Relaxed structures: WMoTe4

Sheets with different numbers of (001) layers were taken from layered WMoTe4, stacked as in the bulk. Indices refer to the conventional cell of the ordered crystal (Pm). Each sheet stands free in vacuum, and its atoms and in-plane lattice relaxed.

A sheet of WMoTe4 (Pm), 2 layers, relaxed in PBE+D3(BJ) (VASP):
12
Lattice="6.2784 0 0 0 3.4715 0 0 0 23.7953" pbc="T T F"
Te 5.801 0 6.455
Te 2.709 1.736 7.054
W 5.177 1.736 8.438
Mo 1.149 0 8.639
Te 3.615 0 9.965
Te 0.51 1.736 10.618
Te 3.603 1.736 13.177
Te 0.426 0 13.83
Mo 4.239 0 15.157
W 1.989 1.736 15.357
Te 5.8 1.736 16.741
Te 2.612 0 17.34
